Relaxed structures: BiSbTe3

The amount of Si in a sheet of strained BiSbTe3 was varied, by putting it in place of one Sb atom in cells of 35 and 20 atoms. In each cell the atoms relaxed at a fixed lattice.

A sheet of BiSbTe3, under +0.8% of biaxial strain in its plane, relaxed in PBEsol (GPAW):
5
Lattice="4.3153 0 0 -2.1576 3.7372 0 0 0 20.44" pbc="T T F"
Te 0 2.491 6.539
Sb 0 0 8.192
Te 2.158 1.246 10.115
Bi 0 2.491 12.161
Te 0 0 13.901

Si substituting for Sb in a sheet of BiSbTe3, under +0.8% of biaxial strain in its plane, 14.3% Si, spin-polarized, relaxed in PBEsol (GPAW):
35
Lattice="10.7882 -3.7372 0 -2.1576 11.2114 0 0 0 20.44" pbc="T T F"
Te 6.444 -1.245 6.543
Te 4.33 2.516 6.543
Te 8.644 2.466 6.543
Te 2.158 6.229 6.55
Te 0.001 2.214 6.699
Te 6.713 6.368 6.699
Te -0.241 10.104 6.699
Sb 8.635 -0.055 8.185
Sb 4.266 0.023 8.185
Sb 2.158 3.707 8.185
Sb 6.518 3.769 8.185
Sb -0.026 7.489 8.185
Sb 4.341 7.49 8.185
Si 0 0 8.274
Te 8.72 -2.548 10.068
Te 2.064 1.196 10.068
Te 6.473 1.246 10.085
Te -0.003 4.988 10.099
Te 4.313 4.978 10.099
Te 8.635 5.089 10.068
Te 2.164 8.72 10.099
Bi 6.509 -1.261 12.105
Bi 4.284 2.468 12.105
Bi 8.626 2.53 12.105
Bi 2.158 6.229 12.145
Bi -0.003 2.494 12.168
Bi 6.472 6.224 12.168
Bi 0.004 9.967 12.168
Te 0 0 13.911
Te 4.349 -0.012 13.86
Te 8.624 0.035 13.86
Te 2.167 3.733 13.884
Te 6.446 3.713 13.86
Te -0.008 7.468 13.884
Te 4.314 7.484 13.884

Si substituting for Sb in a sheet of BiSbTe3, under +0.8% of biaxial strain in its plane, 25% Si, spin-polarized, relaxed in PBEsol (GPAW):
20
Lattice="8.6306 0 0 -4.3153 7.4743 0 0 0 20.44" pbc="T T F"
Te 4.315 2.491 6.552
Te 0 2.24 6.702
Te -2.375 6.354 6.702
Te 2.375 6.354 6.702
Si 0 0 8.249
Sb 4.315 0.019 8.204
Sb 2.174 3.728 8.204
Sb 6.457 3.728 8.204
Te 2.074 1.198 10.042
Te 6.556 1.198 10.042
Te 4.315 5.079 10.042
Te 0 4.983 10.118
Bi 4.315 2.491 12.039
Bi 0 2.49 12.135
Bi -2.158 6.229 12.135
Bi 2.158 6.229 12.135
Te 4.315 0.025 13.843
Te 2.179 3.725 13.843
Te 6.452 3.725 13.843
Te 0 0 13.893
